Crystal record: PbMg4SSe4 (R3m)

PbMg4SSe4 was derived from PbCd4SSe4 (R3m; itself made from CdSe by substitution) by replacing Cd by Mg.

Structure relaxed by r2SCAN in the program VASP. Also run on that structure: G0W0@PBEsol (VASP). Relaxed separately: PBEsol (VASP).

Computing times, on virtual CPUs of a shared AMD EPYC server
Method | k-points | One run
r2SCAN (VASP) | 9×9×9 | 5.6 min on 8 CPUs
PBEsol (VASP) | 9×9×9 | 3.7 min on 2 CPUs
HSE06 (VASP) | 8×8×8 | 64 min on 16 CPUs
G0W0@PBEsol (VASP) | 4×4×4 | 88 min on 16 CPUs
One run is the wall time to compute the 10-atom cell from scratch, at fixed geometry with those k-points, plus any analysis of its bands, orbitals and charges, which differs between methods. HSE06 (VASP) takes its exact exchange from every second k-point along each axis.

The G0W0@PBEsol gap is rough, as its basis and k-mesh aren't fully converged. Spin-orbit coupling is left out of the properties listed below, though the crystal holds Pb. The formation energy's elemental references include the S8 molecule.

Property | r2SCAN | G0W0@PBEsol | PBEsol
Band gap (eV) | 1.73 | 2.04 | 1.24
Formation energy (eV/atom) | −1.303 | n/a | −1.126
Volume per atom (Å³) | 21.53 | n/a | 21.22
Harmonic-mean electron mass (m_e) | 0.444 | n/a | 0.300
Harmonic-mean hole mass (m_e) | 0.58 | n/a | 0.55

In r2SCAN the gap is indirect; the valence edge is mainly Se p; the conduction edge is mainly Pb p, Mg s and Se p.

At 0 K, the machine-learned potential MACE-MPA-0 finds no imaginary vibration in a supercell of 40 atoms.

The crystal is trigonal (R3m). Its primitive cell in POSCAR format:
PbMg4SSe4
1.0
-3.9071 0 0
1.9535 -3.3836 0
1.9535 1.1279 16.2826
S Se Mg Pb
1 4 4 1
Direct
0.4069 0.7034 0.1103
0.6183 0.3091 0.9274
0.7854 0.8927 0.6781
0.9923 0.4961 0.4884
0.1973 0.0986 0.2959
0.0137 0.0068 0.0205
0.39 0.195 0.585
0.5947 0.7974 0.3921
0.7997 0.3998 0.1995
0.2018 0.6009 0.8028

Pb has 6 Se at 3.03 Å.